Relaxed structures: Li3N

Shear strain was applied to Li3N between [11-20] and [1-100]. The strain is the decrease of the right angle between them, in hundredths of a radian. Only the atoms relaxed in the strained cells.

Li3N (P63/mmc), relaxed in HSE06 (VASP):
{"group": "P6_3/mmc", "cell": {"a": 3.506, "c": 6.248}, "sites": [["Li", "2b", 0, 0, 0.25], ["Li", "4f", "1/3", "2/3", 0.078], ["N", "2d", "1/3", "2/3", 0.75]]}

Li3N (P63/mmc), relaxed in LDA (GPAW):
{"group": "P6_3/mmc", "cell": {"a": 3.492, "c": 6.217}, "sites": [["Li", "2b", 0, 0, 0.25], ["Li", "4f", "1/3", "2/3", 0.0773], ["N", "2d", "1/3", "2/3", 0.75]]}

Li3N (P63/mmc), relaxed in BLYP (SIESTA):
{"group": "P6_3/mmc", "cell": {"a": 3.622, "c": 6.419}, "sites": [["Li", "2b", 0, 0, 0.25], ["Li", "4f", "1/3", "2/3", 0.0751], ["N", "2d", "1/3", "2/3", 0.75]]}

Li3N (P63/mmc), +1.5% shear strain between [11-20] and [1-100], relaxed in HSE06 (VASP):
{"group": "P2_1/m", "cell": {"a": 3.483, "b": 6.245, "c": 3.507, "beta": 119.35}, "sites": [["Li", "2e", 0.0001, 0.25, 0.9957], ["Li", "4f", 0.3331, 0.578, 0.6659], ["N", "2e", 0.3332, 0.25, 0.6609]]}

Li3N (P63/mmc), +1.5% shear strain between [11-20] and [1-100], relaxed in PBEsol (Quantum ESPRESSO):
{"group": "P2_1/m", "cell": {"a": 3.5, "b": 6.268, "c": 3.524, "beta": 119.34}, "sites": [["Li", "2e", 0.0002, 0.75, 0.0051], ["Li", "4f", 0.3332, 0.5766, 0.6661], ["N", "2e", 0.333, 0.25, 0.6602]]}

Li3N (P63/mmc), +1.5% shear strain between [11-20] and [1-100], relaxed in r2SCAN (VASP):
{"group": "P2_1/m", "cell": {"a": 3.503, "b": 6.266, "c": 3.527, "beta": 119.35}, "sites": [["Li", "2e", 0.001, 0.25, 0.9963], ["Li", "4f", 0.3313, 0.5773, 0.6642], ["N", "2e", 0.3335, 0.25, 0.6608]]}

Li3N (P63/mmc), +1.5% shear strain between [11-20] and [1-100], relaxed in LDA (GPAW):
{"group": "P2_1/m", "cell": {"a": 3.469, "b": 6.218, "c": 3.492, "beta": 119.35}, "sites": [["Li", "2e", 0.0001, 0.25, 0.9954], ["Li", "4f", 0.3332, 0.5773, 0.6662], ["N", "2e", 0.3332, 0.25, 0.6606]]}

Li3N (P63/mmc), +1.5% shear strain between [11-20] and [1-100], relaxed in BLYP (SIESTA):
{"group": "P2_1/m", "cell": {"a": 3.595, "b": 6.434, "c": 3.619, "beta": 119.35}, "sites": [["Li", "2e", 0.0006, 0.25, 0.995], ["Li", "4f", 0.3332, 0.5754, 0.6658], ["N", "2e", 0.3337, 0.25, 0.6604]]}

Li3N (P63/mmc), +3% shear strain between [11-20] and [1-100], relaxed in HSE06 (VASP):
{"group": "P2_1/m", "cell": {"a": 3.461, "b": 6.245, "c": 3.507, "beta": 118.7}, "sites": [["Li", "2e", 0, 0.75, 0.0095], ["Li", "4f", 0.3329, 0.578, 0.6651], ["N", "2e", 0.3326, 0.25, 0.6544]]}

Li3N (P63/mmc), +3% shear strain between [11-20] and [1-100], relaxed in PBEsol (Quantum ESPRESSO):
{"group": "P2_1/m", "cell": {"a": 3.477, "b": 6.268, "c": 3.525, "beta": 118.69}, "sites": [["Li", "2e", 0.0004, 0.75, 0.0101], ["Li", "4f", 0.333, 0.5765, 0.6655], ["N", "2e", 0.3323, 0.25, 0.6537]]}

Li3N (P63/mmc), +3% shear strain between [11-20] and [1-100], relaxed in r2SCAN (VASP):
{"group": "P2_1/m", "cell": {"a": 3.48, "b": 6.266, "c": 3.527, "beta": 118.7}, "sites": [["Li", "2e", 0.0021, 0.25, 0.9917], ["Li", "4f", 0.3318, 0.5773, 0.6636], ["N", "2e", 0.3341, 0.25, 0.6548]]}

Li3N (P63/mmc), +3% shear strain between [11-20] and [1-100], relaxed in LDA (GPAW):
{"group": "P2_1/m", "cell": {"a": 3.446, "b": 6.218, "c": 3.492, "beta": 118.7}, "sites": [["Li", "2e", 0.0002, 0.75, 0.0093], ["Li", "4f", 0.3329, 0.5773, 0.6656], ["N", "2e", 0.3326, 0.25, 0.6544]]}

Li3N (P63/mmc), +3% shear strain between [11-20] and [1-100], relaxed in BLYP (SIESTA):
{"group": "P2_1/m", "cell": {"a": 3.572, "b": 6.434, "c": 3.62, "beta": 118.7}, "sites": [["Li", "2e", 0.0004, 0.25, 0.9897], ["Li", "4f", 0.333, 0.5754, 0.6647], ["N", "2e", 0.3327, 0.25, 0.6533]]}

Li3N (P63/mmc), +4.5% shear strain between [11-20] and [1-100], relaxed in HSE06 (VASP):
{"group": "P2_1/m", "cell": {"a": 3.438, "b": 6.245, "c": 3.508, "beta": 118.05}, "sites": [["Li", "2e", 0.0008, 0.75, 0.0149], ["Li", "4f", 0.3324, 0.5779, 0.6646], ["N", "2e", 0.3313, 0.25, 0.6475]]}

Li3N (P63/mmc), +4.5% shear strain between [11-20] and [1-100], relaxed in PBEsol (Quantum ESPRESSO):
{"group": "P2_1/m", "cell": {"a": 3.455, "b": 6.268, "c": 3.525, "beta": 118.04}, "sites": [["Li", "2e", 0.0009, 0.75, 0.0151], ["Li", "4f", 0.3325, 0.5765, 0.6649], ["N", "2e", 0.3312, 0.25, 0.647]]}

Li3N (P63/mmc), +4.5% shear strain between [11-20] and [1-100], relaxed in r2SCAN (VASP):
{"group": "P2_1/m", "cell": {"a": 3.457, "b": 6.266, "c": 3.528, "beta": 118.05}, "sites": [["Li", "2e", 0.0015, 0.25, 0.9868], ["Li", "4f", 0.3305, 0.5773, 0.6623], ["N", "2e", 0.3325, 0.25, 0.6479]]}

Li3N (P63/mmc), +4.5% shear strain between [11-20] and [1-100], relaxed in LDA (GPAW):
{"group": "P2_1/m", "cell": {"a": 3.424, "b": 6.218, "c": 3.493, "beta": 118.05}, "sites": [["Li", "2e", 0.0008, 0.75, 0.0141], ["Li", "4f", 0.3325, 0.5772, 0.6651], ["N", "2e", 0.3314, 0.25, 0.648]]}

Li3N (P63/mmc), +4.5% shear strain between [11-20] and [1-100], relaxed in BLYP (SIESTA):
{"group": "P2_1/m", "cell": {"a": 3.549, "b": 6.434, "c": 3.62, "beta": 118.05}, "sites": [["Li", "2e", 0.0001, 0.75, 0.0156], ["Li", "4f", 0.3326, 0.5754, 0.6639], ["N", "2e", 0.3315, 0.25, 0.6464]]}
